Magnetic moments of Nb2Ni21B6 (Fm-3m)

The starting structure is Materials Project mp-1210179.

VASP relaxed the atoms and the lattice in PBE, with PBE PAW potentials (B, Ni_pv, Nb_pv), a 520 eV cutoff, Gaussian smearing of 0.1 eV and 5×5×5 k-points along the computed cell's own vectors. The spins are collinear and spin–orbit coupling is left out, so no moment has an orbital part. An atom's moment is the part within a sphere round it, so the atoms' moments needn't add up to the cell's.

Computing times, on virtual CPUs of a shared Intel Xeon server
Method | k-points | Work | Runs | Total CPU time
PBE (VASP) | 5×5×5 | 1 cell of 29 atoms, relaxed | 1 | 62 min
A total includes any relaxation, mostly from another method's geometry, and further runs for band edges, spin states, other properties or references, whose cells and meshes can differ.

The PBE formation energy is against the pure elements, each relaxed by the same method, and has no fitted corrections. In a test on known compounds, such values lay typically 0.05 eV per atom from measured enthalpies, and over 0.18 in one case of ten. It doesn't show whether the crystal is stable against other compounds.

Property | Method and value
Net spin moment of the 29-atom cell | PBE gives 0.00 μB
Formation energy | PBE gives −0.313 eV/atom
Volume | PBE gives 10.03 Å³ per atom

In PBE the state given has no atom with a moment of 0.1 μB or more, and no gap or one of under 0.1 eV. Its spins started with sizes of 1.5 μB on Ni. The crystal was relaxed from a start with parallel spins. No antiparallel start was tried, and one might keep its moments. The relaxation kept the symmetry of the atoms and their starting spins. Any distortions of under 0.02 Å were then averaged out.

The crystal is cubic, Fm-3m (No. 225), with a = 10.517 Å. These and the sites are of the conventional cell, and the computed one has 29 atoms.

Element | Site | Position | Spin moment in PBE (μB)
B | 24e | 0, 0, 0.2675 | 0.00
Ni | 48h | 0, 0.1702, 0.1702 | 0.00
Ni | 32f | 0.1155, 0.1155, 0.3845 | 0.00
Ni | 4a | 0, 0, 0 | 0.00
Nb | 8c | 1/4, 1/4, 1/4 | 0.00